Relaxed structures: IrAl

Biaxial strain was applied to IrAl in the (001) plane. Positive strain is tensile. The atoms and the rest of the lattice relaxed, so that the only stress is the imposed one.

IrAl (Pm-3m), relaxed in optB86b-vdW (VASP):
{"group": "Pm-3m", "cell": {"a": 3.006}, "sites": [["Al", "1a", 0, 0, 0], ["Ir", "1b", 0.5, 0.5, 0.5]]}

IrAl (Pm-3m), -0.5% biaxial strain in the (001) plane, relaxed in PBEsol (our DFT code):
{"group": "P4/mmm", "cell": {"a": 2.974, "c": 3.006}, "sites": [["Al", "1a", 0, 0, 0], ["Ir", "1d", 0.5, 0.5, 0.5]]}

IrAl (Pm-3m), -0.5% biaxial strain in the (001) plane, relaxed in optB86b-vdW (VASP):
{"group": "P4/mmm", "cell": {"a": 2.991, "c": 3.024}, "sites": [["Al", "1a", 0, 0, 0], ["Ir", "1d", 0.5, 0.5, 0.5]]}

IrAl (Pm-3m), -0.5% biaxial strain in the (001) plane, relaxed in r2SCAN (our DFT code):
{"group": "P4/mmm", "cell": {"a": 2.978, "c": 3.006}, "sites": [["Al", "1a", 0, 0, 0], ["Ir", "1d", 0.5, 0.5, 0.5]]}

IrAl (Pm-3m), -0.5% biaxial strain in the (001) plane, relaxed in PBE (SIESTA):
{"group": "P4/mmm", "cell": {"a": 3.005, "c": 3.04}, "sites": [["Al", "1a", 0, 0, 0], ["Ir", "1d", 0.5, 0.5, 0.5]]}

IrAl (Pm-3m), -1% biaxial strain in the (001) plane, relaxed in PBEsol (our DFT code):
{"group": "P4/mmm", "cell": {"a": 2.959, "c": 3.033}, "sites": [["Al", "1a", 0, 0, 0], ["Ir", "1d", 0.5, 0.5, 0.5]]}

IrAl (Pm-3m), -1% biaxial strain in the (001) plane, relaxed in optB86b-vdW (VASP):
{"group": "P4/mmm", "cell": {"a": 2.976, "c": 3.052}, "sites": [["Al", "1a", 0, 0, 0], ["Ir", "1d", 0.5, 0.5, 0.5]]}

IrAl (Pm-3m), -1% biaxial strain in the (001) plane, relaxed in r2SCAN (our DFT code):
{"group": "P4/mmm", "cell": {"a": 2.963, "c": 3.031}, "sites": [["Al", "1a", 0, 0, 0], ["Ir", "1d", 0.5, 0.5, 0.5]]}

IrAl (Pm-3m), -1.5% biaxial strain in the (001) plane, relaxed in PBEsol (our DFT code):
{"group": "P4/mmm", "cell": {"a": 2.945, "c": 3.054}, "sites": [["Al", "1a", 0, 0, 0], ["Ir", "1d", 0.5, 0.5, 0.5]]}

IrAl (Pm-3m), -1.5% biaxial strain in the (001) plane, relaxed in optB86b-vdW (VASP):
{"group": "P4/mmm", "cell": {"a": 2.961, "c": 3.073}, "sites": [["Al", "1a", 0, 0, 0], ["Ir", "1d", 0.5, 0.5, 0.5]]}

IrAl (Pm-3m), -1.5% biaxial strain in the (001) plane, relaxed in r2SCAN (our DFT code):
{"group": "P4/mmm", "cell": {"a": 2.948, "c": 3.054}, "sites": [["Al", "1a", 0, 0, 0], ["Ir", "1d", 0.5, 0.5, 0.5]]}

IrAl (Pm-3m), -1.5% biaxial strain in the (001) plane, other dimensions held, relaxed in PBEsol (our DFT code):
{"group": "P4/mmm", "cell": {"a": 2.945, "c": 2.989}, "sites": [["Al", "1a", 0, 0, 0], ["Ir", "1d", 0.5, 0.5, 0.5]]}

IrAl (Pm-3m), -1.5% biaxial strain in the (001) plane, other dimensions held, relaxed in optB86b-vdW (VASP):
{"group": "P4/mmm", "cell": {"a": 2.961, "c": 3.006}, "sites": [["Al", "1a", 0, 0, 0], ["Ir", "1d", 0.5, 0.5, 0.5]]}

IrAl (Pm-3m), -1.5% biaxial strain in the (001) plane, other dimensions held, relaxed in r2SCAN (our DFT code):
{"group": "P4/mmm", "cell": {"a": 2.948, "c": 2.993}, "sites": [["Al", "1a", 0, 0, 0], ["Ir", "1d", 0.5, 0.5, 0.5]]}
